Crystal record: Mg2Hg3Se4Te (Imm2)

Mg2Hg3Se4Te was modelled from Mg2Zn3Se4Te (Imm2; itself made from Zn5Se4Te by substitution) by replacing Zn by Hg.

Method
We optimised the atoms and lattice with plane-wave HSE06 in VASP, keeping the symmetry. For comparison we relaxed it with r2SCAN (VASP), the machine-learned potential MACE-MPA-0 and PBEsol (VASP).

Computing times, on virtual CPUs of a shared AMD EPYC server
Method | k-points | One run
HSE06 (VASP) | 3×3×3 | 4.2 min on 16 CPUs
PBEsol (VASP) | 7×7×7 | 3.2 min on 4 CPUs
r2SCAN (VASP) | 7×7×7 | 3.9 min on 16 CPUs
MACE-MPA-0 | n/a | under 1 s on 1 CPU
One run is the wall time to compute the 10-atom cell from scratch, at fixed geometry with those k-points, plus any analysis of its bands, orbitals and charges, which differs between methods. Semilocal runs correct the energies, forces and stresses of HSE06 (VASP) for a coarse k-mesh, and a single run's time leaves them out.

Spin-orbit coupling is left out of the properties listed below, though the crystal holds Hg and Te. The HSE06 k-mesh is coarse, which can put its gap about 0.1 eV off.

Structure
The crystal is orthorhombic (Imm2). Its primitive cell in fractional coordinates:
a, b, c = 4.384, 4.391, 15.618 Å; α, β, γ = 98.08°, 81.93°, 90°
Mg 0.8096 0.1904 0.3808
Mg 0.4011 0.5989 0.1978
Hg 0.1978 0.8022 0.6044
Hg 0.5969 0.4031 0.8062
Hg 0.9964 0.0036 0.0073
Se 0.6468 0.8532 0.7064
Se 0.0463 0.4537 0.9075
Se 0.4456 0.0544 0.1089
Se 0.8551 0.6449 0.2898
Te 0.2545 0.2455 0.491

Properties
Property | HSE06 | r2SCAN | MACE-MPA-0 | PBEsol
Band gap (eV) | 0.72 | 0.29 | n/a | 0.00
Formation energy (eV/atom) | −0.697 | −0.669 | −0.577 | −0.545
Volume per atom (Å³) | 29.46 | 29.51 | 30.83 | 29.05
Bulk modulus (GPa) | n/a | n/a | 38 | n/a

In HSE06 the gap is direct; the valence edge is mainly Te p and Se p; the conduction edge is mainly Hg s and Se s.

Stability
At 0 K, MACE-MPA-0 finds no imaginary vibration in a supercell of 40 atoms.